Relaxed structures: Th2CeO6

A uniaxial stress strained Th2CeO6 along [001]. Positive strain is tensile. Indices refer to the conventional cell of the ordered crystal (Immm). On the cubic axes of the simpler crystal in which Ce and Th aren't told apart, [001] is of the type <110>. The atoms and the rest of the lattice relaxed, so that the only stress is the imposed one.

Th2CeO6 (Immm), -1.6% uniaxial strain along [001], relaxed in r2SCAN:
{"group": "Immm", "cell": {"a": 3.958, "b": 5.562, "c": 11.584}, "sites": [["Ce", "2b", 0, 0.5, 0.5], ["O", "4g", 0, 0.2445, 0], ["O", "8l", 0, 0.2514, 0.3355], ["Th", "4j", 0, 0.5, 0.1656]]}

Th2CeO6 (Immm), -1.6% uniaxial strain along [001], relaxed in PBEsol:
{"group": "Immm", "cell": {"a": 3.927, "b": 5.521, "c": 11.488}, "sites": [["Ce", "2b", 0, 0.5, 0.5], ["O", "4g", 0, 0.2444, 0], ["O", "8l", 0, 0.2511, 0.3354], ["Th", "4j", 0, 0.5, 0.1657]]}

Th2CeO6 (Immm), -1.6% uniaxial strain along [001], relaxed in r2SCAN+D4:
{"group": "Immm", "cell": {"a": 3.952, "b": 5.552, "c": 11.548}, "sites": [["Ce", "2b", 0, 0.5, 0.5], ["O", "4g", 0, 0.2443, 0], ["O", "8l", 0, 0.2513, 0.3356], ["Th", "4j", 0, 0.5, 0.1656]]}

Th2CeO6 (Immm), -0.8% uniaxial strain along [001], relaxed in r2SCAN:
{"group": "Immm", "cell": {"a": 3.942, "b": 5.555, "c": 11.679}, "sites": [["Ce", "2b", 0, 0.5, 0.5], ["O", "4g", 0, 0.245, 0], ["O", "8l", 0, 0.2519, 0.3355], ["Th", "4j", 0, 0.5, 0.1656]]}

Th2CeO6 (Immm), -0.8% uniaxial strain along [001], relaxed in PBEsol:
{"group": "Immm", "cell": {"a": 3.912, "b": 5.513, "c": 11.581}, "sites": [["Ce", "2b", 0, 0.5, 0.5], ["O", "4g", 0, 0.2449, 0], ["O", "8l", 0, 0.2517, 0.3354], ["Th", "4j", 0, 0.5, 0.1657]]}

Th2CeO6 (Immm), -0.8% uniaxial strain along [001], relaxed in r2SCAN+D4:
{"group": "Immm", "cell": {"a": 3.936, "b": 5.545, "c": 11.642}, "sites": [["Ce", "2b", 0, 0.5, 0.5], ["O", "4g", 0, 0.2448, 0], ["O", "8l", 0, 0.2518, 0.3355], ["Th", "4j", 0, 0.5, 0.1656]]}

Th2CeO6 (Immm), +0.8% uniaxial strain along [001], relaxed in r2SCAN:
{"group": "Immm", "cell": {"a": 3.911, "b": 5.542, "c": 11.867}, "sites": [["Ce", "2b", 0, 0.5, 0.5], ["O", "4g", 0, 0.2458, 0], ["O", "8l", 0, 0.2527, 0.3353], ["Th", "4j", 0, 0.5, 0.1656]]}

Th2CeO6 (Immm), +0.8% uniaxial strain along [001], relaxed in PBEsol:
{"group": "Immm", "cell": {"a": 3.883, "b": 5.499, "c": 11.768}, "sites": [["Ce", "2b", 0, 0.5, 0.5], ["O", "4g", 0, 0.2459, 0], ["O", "8l", 0, 0.2527, 0.3352], ["Th", "4j", 0, 0.5, 0.1657]]}

Th2CeO6 (Immm), +0.8% uniaxial strain along [001], relaxed in r2SCAN+D4:
{"group": "Immm", "cell": {"a": 3.906, "b": 5.531, "c": 11.83}, "sites": [["Ce", "2b", 0, 0.5, 0.5], ["O", "4g", 0, 0.2457, 0], ["O", "8l", 0, 0.2528, 0.3354], ["Th", "4j", 0, 0.5, 0.1656]]}

Th2CeO6 (Immm), +1.6% uniaxial strain along [001], relaxed in r2SCAN:
{"group": "Immm", "cell": {"a": 3.896, "b": 5.535, "c": 11.961}, "sites": [["Ce", "2b", 0, 0.5, 0.5], ["O", "4g", 0, 0.2462, 0], ["O", "8l", 0, 0.2531, 0.3352], ["Th", "4j", 0, 0.5, 0.1656]]}

Th2CeO6 (Immm), +1.6% uniaxial strain along [001], relaxed in PBEsol:
{"group": "Immm", "cell": {"a": 3.869, "b": 5.492, "c": 11.861}, "sites": [["Ce", "2b", 0, 0.5, 0.5], ["O", "4g", 0, 0.2464, 0], ["O", "8l", 0, 0.2532, 0.3351], ["Th", "4j", 0, 0.5, 0.1657]]}

Th2CeO6 (Immm), +1.6% uniaxial strain along [001], relaxed in r2SCAN+D4:
{"group": "Immm", "cell": {"a": 3.891, "b": 5.525, "c": 11.923}, "sites": [["Ce", "2b", 0, 0.5, 0.5], ["O", "4g", 0, 0.2461, 0], ["O", "8l", 0, 0.2532, 0.3353], ["Th", "4j", 0, 0.5, 0.1656]]}

Th2CeO6 (Immm), +1.6% uniaxial strain along [001], other dimensions held, relaxed in r2SCAN:
{"group": "Immm", "cell": {"a": 3.93, "b": 5.544, "c": 11.961}, "sites": [["Ce", "2b", 0, 0.5, 0.5], ["O", "4g", 0, 0.2461, 0], ["O", "8l", 0, 0.2526, 0.3353], ["Th", "4j", 0, 0.5, 0.1656]]}

Th2CeO6 (Immm), +1.6% uniaxial strain along [001], other dimensions held, relaxed in PBEsol:
{"group": "Immm", "cell": {"a": 3.897, "b": 5.506, "c": 11.861}, "sites": [["Ce", "2b", 0, 0.5, 0.5], ["O", "4g", 0, 0.2463, 0], ["O", "8l", 0, 0.2527, 0.3351], ["Th", "4j", 0, 0.5, 0.1656]]}

Th2CeO6 (Immm), +1.6% uniaxial strain along [001], other dimensions held, relaxed in r2SCAN+D4:
{"group": "Immm", "cell": {"a": 3.917, "b": 5.538, "c": 11.923}, "sites": [["Ce", "2b", 0, 0.5, 0.5], ["O", "4g", 0, 0.246, 0], ["O", "8l", 0, 0.2528, 0.3353], ["Th", "4j", 0, 0.5, 0.1656]]}
